Relaxed structures: TaMo7

A uniaxial stress strained TaMo7 along [110]. Positive strain is tensile. Indices refer to the conventional cell of the ordered crystal (P4/mmm). On the cubic axes of the simpler crystal in which Ta and Mo aren't told apart, [110] is of the type <100>. The atoms and the rest of the lattice relaxed, so that the only stress is the imposed one.

TaMo7 (P4/mmm), -0.8% uniaxial strain along [110], relaxed in r2SCAN (VASP):
{"group": "Cmmm", "cell": {"a": 6.286, "b": 6.349, "c": 6.367}, "sites": [["Mo", "2b", 0, 0.5, 0], ["Mo", "2c", 0, 0.5, 0.5], ["Mo", "2d", 0, 0, 0.5], ["Mo", "8m", 0.25, 0.25, 0.2531], ["Ta", "2a", 0, 0, 0]]}

TaMo7 (P4/mmm), -0.8% uniaxial strain along [110], relaxed in PBEsol (GPAW):
{"group": "Cmmm", "cell": {"a": 6.236, "b": 6.3, "c": 6.316}, "sites": [["Mo", "2b", 0, 0.5, 0], ["Mo", "2c", 0, 0.5, 0.5], ["Mo", "2d", 0, 0, 0.5], ["Mo", "8m", 0.25, 0.25, 0.253], ["Ta", "2a", 0, 0, 0]]}

TaMo7 (P4/mmm), -1.6% uniaxial strain along [110], relaxed in r2SCAN (VASP):
{"group": "Cmmm", "cell": {"a": 6.235, "b": 6.361, "c": 6.379}, "sites": [["Mo", "2b", 0, 0.5, 0], ["Mo", "2c", 0, 0.5, 0.5], ["Mo", "2d", 0, 0, 0.5], ["Mo", "8m", 0.25, 0.25, 0.2531], ["Ta", "2a", 0, 0, 0]]}

TaMo7 (P4/mmm), -1.6% uniaxial strain along [110], relaxed in PBEsol (GPAW):
{"group": "Cmmm", "cell": {"a": 6.186, "b": 6.313, "c": 6.329}, "sites": [["Mo", "2b", 0, 0.5, 0], ["Mo", "2c", 0, 0.5, 0.5], ["Mo", "2d", 0, 0, 0.5], ["Mo", "8m", 0.25, 0.25, 0.253], ["Ta", "2a", 0, 0, 0]]}

TaMo7 (P4/mmm), -2.4% uniaxial strain along [110], relaxed in r2SCAN (VASP):
{"group": "Cmmm", "cell": {"a": 6.185, "b": 6.374, "c": 6.392}, "sites": [["Mo", "2b", 0, 0.5, 0], ["Mo", "2c", 0, 0.5, 0.5], ["Mo", "2d", 0, 0, 0.5], ["Mo", "8m", 0.25, 0.25, 0.2532], ["Ta", "2a", 0, 0, 0]]}

TaMo7 (P4/mmm), -2.4% uniaxial strain along [110], relaxed in PBEsol (GPAW):
{"group": "Cmmm", "cell": {"a": 6.135, "b": 6.327, "c": 6.342}, "sites": [["Mo", "2b", 0, 0.5, 0], ["Mo", "2c", 0, 0.5, 0.5], ["Mo", "2d", 0, 0, 0.5], ["Mo", "8m", 0.25, 0.25, 0.2531], ["Ta", "2a", 0, 0, 0]]}

TaMo7 (P4/mmm), -2.4% uniaxial strain along [110], other dimensions held, relaxed in r2SCAN (VASP):
{"group": "Cmmm", "cell": {"a": 6.185, "b": 6.337, "c": 6.354}, "sites": [["Mo", "2b", 0, 0.5, 0], ["Mo", "2c", 0, 0.5, 0.5], ["Mo", "2d", 0, 0, 0.5], ["Mo", "8m", 0.25, 0.25, 0.2531], ["Ta", "2a", 0, 0, 0]]}

TaMo7 (P4/mmm), -2.4% uniaxial strain along [110], other dimensions held, relaxed in PBEsol (GPAW):
{"group": "Cmmm", "cell": {"a": 6.135, "b": 6.286, "c": 6.304}, "sites": [["Mo", "2b", 0, 0.5, 0], ["Mo", "2c", 0, 0.5, 0.5], ["Mo", "2d", 0, 0, 0.5], ["Mo", "8m", 0.25, 0.25, 0.253], ["Ta", "2a", 0, 0, 0]]}
